Relaxed structures: NbN

Films of NbN with (11-20) faces were cut to different thicknesses. Each has the bulk's composition, and bare surfaces. The in-plane lattice was held at the bulk's, and all atoms relaxed.

The (11-20) surface of NbN (P-6m2), 10.3 Å film, relaxed in PBE (Quantum ESPRESSO):
14
Lattice="5.1273 0 0 0 2.8814 0 0 0 21.863" pbc="T T F"
Nb 4.381 1.441 6.587
N 0.722 0 6.655
Nb 1.706 1.441 7.949
N 3.406 0 7.957
N 0.871 0 9.462
Nb 4.281 1.441 9.451
N 3.429 0 10.932
Nb 1.727 1.441 10.932
N 0.871 0 12.401
Nb 4.281 1.441 12.412
N 3.406 0 13.906
Nb 1.706 1.441 13.914
N 0.722 0 15.208
Nb 4.381 1.441 15.276
